Relaxed structures: Zn

In pure Zn, a fraction x of the Zn atoms was replaced by Mg. Every composition used one cell of 6 atoms, and the atoms and the lattice relaxed.

Zn (P63/mmc), relaxed in PBE+D4 (CP2K):
{"group": "P6_3/mmc", "cell": {"a": 2.631, "c": 4.878}, "sites": [["Zn", "2c", "1/3", "2/3", 0.25]]}

MgZn2 (Cmcm), relaxed in PBEsol (VASP):
{"group": "Cmcm", "cell": {"a": 9.44, "b": 4.791, "c": 4.328}, "sites": [["Mg", "4c", 0, 0.2841, 0.75], ["Zn", "8g", 0.1885, 0.1613, 0.25]]}

MgZn (Amm2), unstable to distortion according to a learned potential, relaxed in PBEsol (VASP):
{"group": "Amm2", "cell": {"a": 4.299, "b": 8.456, "c": 5.959}, "sites": [["Mg", "2b", 0.5, 0, 0.2691], ["Mg", "4d", 0, 0.1876, 0.5509], ["Zn", "2a", 0, 0, 0.938], ["Zn", "4e", 0.5, 0.1589, 0.8456]]}

Mg5Zn (P-62m), relaxed in PBEsol (VASP):
{"group": "P-62m", "cell": {"a": 5.373, "c": 4.935}, "sites": [["Mg", "2d", "1/3", "2/3", 0.5], ["Mg", "3f", 0, 0.679, 0], ["Zn", "1b", 0, 0, 0.5]]}

Mg (P63/mmc), relaxed in PBEsol (VASP):
{"group": "P6_3/mmc", "cell": {"a": 3.183, "c": 5.121}, "sites": [["Mg", "2c", "1/3", "2/3", 0.25]]}
